Computed properties of ZnCr2Te4 (Fd-3m)

ZnCr2Te4 was modelled from ZnMn2Te4 (Fd-3m) by replacing Mn by Cr.

Method
Structure relaxed by PBE in the program VASP. Relaxed separately: the machine-learned potential PET-OMat-S.

Computing times, on virtual CPUs of a shared server
Method | k-points | One run
PBE (VASP) | 5×5×5 | 2.8 min on 16 CPUs
PET-OMat-S | n/a | under 1 s on 1 CPU
One run is the wall time to compute the 14-atom cell from scratch, at fixed geometry with those k-points, plus any analysis of its bands, orbitals and charges, which differs between methods.

The density of states is a broadened average over interpolated bands, and can be 20% or more from the value at the Fermi level itself. The spins were started parallel, and another order may lie lower.

Structure
The crystal is cubic (Fd-3m). Its primitive cell in fractional coordinates:
a, b, c = 8.084, 8.084, 8.084 Å; α, β, γ = 60°, 60°, 60°
Cr 0.625 0.125 0.125
Cr 0.125 0.625 0.125
Cr 0.125 0.125 0.625
Cr 0.125 0.125 0.125
Zn 0.75 0.75 0.75
Zn 0.5 0.5 0.5
Te 0.3432 0.8856 0.8856
Te 0.8856 0.3432 0.8856
Te 0.8856 0.8856 0.3432
Te 0.8856 0.8856 0.8856
Te 0.9068 0.3644 0.3644
Te 0.3644 0.9068 0.3644
Te 0.3644 0.3644 0.9068
Te 0.3644 0.3644 0.3644

Stability
At 0 K, PET-OMat-S finds no imaginary vibration at the zone centre.

Properties
Property | PBE | PET-OMat-S
Formation energy (eV/atom) | −0.272 | −0.295
Spin moment per atom (μB) | 0.85 | n/a
Volume per atom (Å³) | 26.68 | 26.71
Bulk modulus (GPa) | n/a | 51
Density of states within 0.4 eV of E_F (states/eV per atom) | 0.22 | n/a

It has no band gap in PBE, and the states at the Fermi level are mainly Cr d and Te p.